Relaxed structures: Ba2LaTaO6

Biaxial strain was applied to Ba2LaTaO6 in the (10-10) plane. Positive strain is tensile. The atoms and the rest of the lattice relaxed, so that the only stress is the imposed one.

Ba2LaTaO6 (R-3), -2.4% biaxial strain in the (10-10) plane, relaxed in HSE06:
{"group": "P-1", "cell": {"a": 5.937, "b": 5.939, "c": 6.056, "alpha": 62.41, "beta": 62.35, "gamma": 60.62}, "sites": [["Ba", "2i", 0.2477, 0.2487, 0.2624], ["La", "1a", 0, 0, 0], ["O", "2i", 0.2105, 0.7592, 0.3317], ["O", "2i", 0.2895, 0.6531, 0.7987], ["O", "2i", 0.314, 0.2287, 0.6924], ["Ta", "1h", 0.5, 0.5, 0.5]]}

Ba2LaTaO6 (R-3), -2.4% biaxial strain in the (10-10) plane, relaxed in PBEsol:
{"group": "P-1", "cell": {"a": 5.892, "b": 5.896, "c": 6.018, "alpha": 62.72, "beta": 62.63, "gamma": 60.91}, "sites": [["Ba", "2i", 0.2482, 0.2485, 0.2618], ["La", "1a", 0, 0, 0], ["O", "2i", 0.2051, 0.7593, 0.3357], ["O", "2i", 0.2901, 0.6489, 0.8038], ["O", "2i", 0.3179, 0.2231, 0.6912], ["Ta", "1h", 0.5, 0.5, 0.5]]}

Ba2LaTaO6 (R-3), -2.4% biaxial strain in the (10-10) plane, relaxed in r2SCAN:
{"group": "P-1", "cell": {"a": 5.947, "b": 5.95, "c": 6.061, "alpha": 62.53, "beta": 62.44, "gamma": 60.67}, "sites": [["Ba", "2i", 0.2478, 0.2493, 0.2606], ["La", "1a", 0, 0, 0], ["O", "2i", 0.2098, 0.7584, 0.3327], ["O", "2i", 0.2911, 0.6537, 0.7983], ["O", "2i", 0.3136, 0.2293, 0.694], ["Ta", "1h", 0.5, 0.5, 0.5]]}

Ba2LaTaO6 (R-3), -1.2% biaxial strain in the (10-10) plane, relaxed in HSE06:
{"group": "P-1", "cell": {"a": 6.003, "b": 6.006, "c": 6.069, "alpha": 61.61, "beta": 61.54, "gamma": 60.69}, "sites": [["Ba", "2i", 0.25, 0.2477, 0.2602], ["La", "1a", 0, 0, 0], ["O", "2i", 0.2149, 0.7533, 0.3286], ["O", "2i", 0.2847, 0.6546, 0.7977], ["O", "2i", 0.3174, 0.2259, 0.6958], ["Ta", "1h", 0.5, 0.5, 0.5]]}

Ba2LaTaO6 (R-3), -1.2% biaxial strain in the (10-10) plane, relaxed in PBEsol:
{"group": "P-1", "cell": {"a": 5.959, "b": 5.963, "c": 6.028, "alpha": 61.92, "beta": 61.82, "gamma": 60.97}, "sites": [["Ba", "2i", 0.2508, 0.2474, 0.2601], ["La", "1a", 0, 0, 0], ["O", "2i", 0.2094, 0.754, 0.3328], ["O", "2i", 0.2861, 0.6506, 0.8029], ["O", "2i", 0.3207, 0.2209, 0.6948], ["Ta", "1h", 0.5, 0.5, 0.5]]}

Ba2LaTaO6 (R-3), -1.2% biaxial strain in the (10-10) plane, relaxed in r2SCAN:
{"group": "P-1", "cell": {"a": 6.013, "b": 6.017, "c": 6.074, "alpha": 61.72, "beta": 61.61, "gamma": 60.75}, "sites": [["Ba", "2i", 0.2502, 0.2482, 0.2588], ["La", "1a", 0, 0, 0], ["O", "2i", 0.2145, 0.7527, 0.3293], ["O", "2i", 0.2863, 0.6554, 0.7972], ["O", "2i", 0.3167, 0.2268, 0.6973], ["Ta", "1h", 0.5, 0.5, 0.5]]}

Ba2LaTaO6 (R-3), +1.2% biaxial strain in the (10-10) plane, relaxed in HSE06:
{"group": "P-1", "cell": {"a": 6.061, "b": 6.071, "c": 6.128, "alpha": 60.59, "beta": 61.31, "gamma": 60.72}, "sites": [["Ba", "2i", 0.2498, 0.2452, 0.2622], ["La", "1a", 0, 0, 0], ["O", "2i", 0.2227, 0.6887, 0.3211], ["O", "2i", 0.2867, 0.2628, 0.794], ["O", "2i", 0.308, 0.7627, 0.6935], ["Ta", "1h", 0.5, 0.5, 0.5]]}

Ba2LaTaO6 (R-3), +1.2% biaxial strain in the (10-10) plane, relaxed in PBEsol:
{"group": "P-1", "cell": {"a": 6.022, "b": 6.028, "c": 6.113, "alpha": 61.36, "beta": 60.5, "gamma": 60.67}, "sites": [["Ba", "2i", 0.2433, 0.2504, 0.263], ["La", "1a", 0, 0, 0], ["O", "2i", 0.2345, 0.6891, 0.3073], ["O", "2i", 0.2593, 0.2891, 0.7994], ["O", "2i", 0.3114, 0.784, 0.6736], ["Ta", "1h", 0.5, 0.5, 0.5]]}

Ba2LaTaO6 (R-3), +1.2% biaxial strain in the (10-10) plane, relaxed in r2SCAN:
{"group": "P-1", "cell": {"a": 6.073, "b": 6.081, "c": 6.145, "alpha": 60.53, "beta": 61.31, "gamma": 60.67}, "sites": [["Ba", "2i", 0.25, 0.2453, 0.261], ["La", "1a", 0, 0, 0], ["O", "2i", 0.2214, 0.6904, 0.3225], ["O", "2i", 0.2883, 0.261, 0.7927], ["O", "2i", 0.3083, 0.76, 0.6962], ["Ta", "1h", 0.5, 0.5, 0.5]]}

Ba2LaTaO6 (R-3), +2.4% biaxial strain in the (10-10) plane, relaxed in HSE06:
{"group": "P-1", "cell": {"a": 6.04, "b": 6.054, "c": 6.08, "alpha": 61.56, "beta": 61.59, "gamma": 62.66}, "sites": [["Ba", "2i", 0.2533, 0.2568, 0.2547], ["La", "1a", 0, 0, 0], ["O", "2i", 0.22, 0.7055, 0.3259], ["O", "2i", 0.2684, 0.669, 0.7839], ["O", "2i", 0.3393, 0.2056, 0.7161], ["Ta", "1h", 0.5, 0.5, 0.5]]}

Ba2LaTaO6 (R-3), +2.4% biaxial strain in the (10-10) plane, relaxed in PBEsol:
{"group": "P-1", "cell": {"a": 5.997, "b": 6.022, "c": 6.029, "alpha": 61.59, "beta": 62.83, "gamma": 61.66}, "sites": [["Ba", "2i", 0.2524, 0.2532, 0.2579], ["La", "1a", 0, 0, 0], ["O", "2i", 0.2153, 0.3288, 0.6999], ["O", "2i", 0.2653, 0.7878, 0.6673], ["O", "2i", 0.3452, 0.7194, 0.1988], ["Ta", "1h", 0.5, 0.5, 0.5]]}

Ba2LaTaO6 (R-3), +2.4% biaxial strain in the (10-10) plane, relaxed in r2SCAN:
{"group": "P-1", "cell": {"a": 6.049, "b": 6.065, "c": 6.086, "alpha": 61.56, "beta": 61.6, "gamma": 62.71}, "sites": [["Ba", "2i", 0.2525, 0.256, 0.2537], ["La", "1a", 0, 0, 0], ["O", "2i", 0.2211, 0.7041, 0.3248], ["O", "2i", 0.2666, 0.6698, 0.7831], ["O", "2i", 0.3398, 0.2051, 0.7167], ["Ta", "1h", 0.5, 0.5, 0.5]]}

Ba2LaTaO6 (R-3), +2.4% biaxial strain in the (10-10) plane, other dimensions held, relaxed in HSE06:
{"group": "P-1", "cell": {"a": 6.17, "b": 6.178, "c": 6.178, "alpha": 61.18, "beta": 60.35, "gamma": 60.35}, "sites": [["Ba", "2i", 0.249, 0.2592, 0.2482], ["La", "1a", 0, 0, 0], ["O", "2i", 0.2304, 0.3166, 0.7553], ["O", "2i", 0.2779, 0.7936, 0.6586], ["O", "2i", 0.3086, 0.6911, 0.2378], ["Ta", "1h", 0.5, 0.5, 0.5]]}

Ba2LaTaO6 (R-3), +2.4% biaxial strain in the (10-10) plane, other dimensions held, relaxed in PBEsol:
{"group": "P-1", "cell": {"a": 6.125, "b": 6.159, "c": 6.159, "alpha": 61.18, "beta": 60.22, "gamma": 60.22}, "sites": [["Ba", "2i", 0.2431, 0.2593, 0.2503], ["La", "1a", 0, 0, 0], ["O", "2i", 0.2396, 0.3067, 0.7756], ["O", "2i", 0.2771, 0.7978, 0.656], ["O", "2i", 0.2887, 0.6776, 0.2557], ["Ta", "1h", 0.5, 0.5, 0.5]]}

Ba2LaTaO6 (R-3), +2.4% biaxial strain in the (10-10) plane, other dimensions held, relaxed in r2SCAN:
{"group": "P-1", "cell": {"a": 6.178, "b": 6.194, "c": 6.194, "alpha": 61.18, "beta": 60.32, "gamma": 60.32}, "sites": [["Ba", "2i", 0.248, 0.2581, 0.2486], ["La", "1a", 0, 0, 0], ["O", "2i", 0.2348, 0.3123, 0.7598], ["O", "2i", 0.2769, 0.793, 0.6593], ["O", "2i", 0.303, 0.6876, 0.2434], ["Ta", "1h", 0.5, 0.5, 0.5]]}
